Relaxed structures: TiAl

In TiAl, every Al atom was replaced by Mg, Cu or Ge. Each began in the structure of TiAl, and the atoms and the lattice relaxed within its symmetry.

TiAl (R-3m), unstable to distortion according to a learned potential, relaxed in PBEsol (VASP):
{"group": "R-3m", "cell": {"a": 2.849, "c": 13.919}, "sites": [["Al", "3b", 0, 0, 0.5], ["Ti", "3a", 0, 0, 0]]}

TiMg (R-3m), unstable to distortion according to a learned potential, relaxed in PBEsol (VASP):
{"group": "R-3m", "cell": {"a": 2.884, "c": 15.462}, "sites": [["Mg", "3b", 0, 0, 0.5], ["Ti", "3a", 0, 0, 0]]}

TiGe (R-3m), unstable to distortion according to a learned potential, relaxed in PBEsol (VASP):
{"group": "R-3m", "cell": {"a": 2.922, "c": 12.823}, "sites": [["Ge", "3b", 0, 0, 0.5], ["Ti", "3a", 0, 0, 0]]}

TiCu (R-3m), held on the lattice of TiAl, relaxed in PBEsol (VASP):
{"group": "R-3m", "cell": {"a": 2.849, "c": 13.919}, "sites": [["Cu", "3b", 0, 0, 0.5], ["Ti", "3a", 0, 0, 0]]}
